Crystal record: Ru2PSb (Pmn21)

The starting structure is that of RuP (Pnma), with half of the P replaced by Sb in one ordered arrangement.

Method
The DFT code relaxed the cell in PBE, with the DFT code's soft PAW datasets, plane waves to 420 eV, Gaussian smearing of 0.1 eV. A copy was also relaxed with the machine-learned potential MACE-MPA-0.

Computing times, on virtual CPUs of a shared Intel Xeon (Granite Rapids) server
Method | k-points | One run
PBE | 12×6×6 | 97 s on 2 CPUs
r2SCAN | 12×6×6 | 2.8 min on 1 CPU
MACE-MPA-0 | n/a | under 1 s on 1 CPU
One run is the wall time to compute the 8-atom cell from scratch, at fixed geometry with those k-points, plus any analysis of its bands, orbitals and charges, which differs between methods.

The density of states is a broadened average over interpolated bands, and can be 20% or more from the value at the Fermi level itself. The formation energy's elemental references include orthorhombic P.

Structure
data_Ru2PSb
_symmetry_space_group_name_H-M 'Pmn21'
_symmetry_Int_Tables_number 31
_cell_length_a 3.141
_cell_length_b 6.467
_cell_length_c 6.268
_cell_angle_alpha 90
_cell_angle_beta 90
_cell_angle_gamma 90
loop_
_atom_site_label
_atom_site_fract_x
_atom_site_fract_y
_atom_site_fract_z
P1 0 0.4454 0.0616
Ru1 0 0.7199 0.7953
Ru2 0 0.2954 0.7038
Sb1 0 0.9633 0.4393

Properties
Property | PBE | MACE-MPA-0
Formation energy (eV/atom) | −0.256 | −0.333
Volume per atom (Å³) | 15.91 | 15.83
Bulk modulus (GPa) | n/a | 160
Density of states at E_F (states/eV per atom) | 0.55 | n/a

It has no band gap in PBE, and the states at the Fermi level are mainly Ru d.

Stability
At 0 K, MACE-MPA-0 finds no imaginary vibration in a supercell of 16 atoms.